Relaxed structures: MoTe2

In MoTe2, one Mo atom in 8 was replaced by Gd, Er or Lu. All runs used one cell of 24 atoms, in which the atoms and the lattice relaxed.

Lu substituting for Mo in MoTe2 (P63/mmc), 1 in 8, relaxed in r2SCAN+rVV10:
{"group": "P-6m2", "cell": {"a": 7.186, "c": 14.103}, "sites": [["Lu", "1a", 0, 0, 0], ["Mo", "1f", "2/3", "1/3", 0.5], ["Mo", "3j", 0.038, 0.519, 0], ["Mo", "3k", 0.167, 0.3341, 0.5], ["Te", "2g", 0, 0, 0.3746], ["Te", "2i", "2/3", "1/3", 0.1136], ["Te", "6n", 0.1718, 0.3437, 0.1369], ["Te", "6n", 0.5001, 0.0003, 0.374]]}

Lu substituting for Mo in MoTe2 (P63/mmc), 1 in 8, relaxed in rVV10:
{"group": "P-6m2", "cell": {"a": 7.297, "c": 14.15}, "sites": [["Lu", "1a", 0, 0, 0], ["Mo", "1f", "2/3", "1/3", 0.5], ["Mo", "3j", 0.0424, 0.5212, 0], ["Mo", "3k", 0.1672, 0.3344, 0.5], ["Te", "2g", 0, 0, 0.3731], ["Te", "2i", "2/3", "1/3", 0.1138], ["Te", "6n", 0.1714, 0.3429, 0.1391], ["Te", "6n", 0.5003, 0.0005, 0.3723]]}
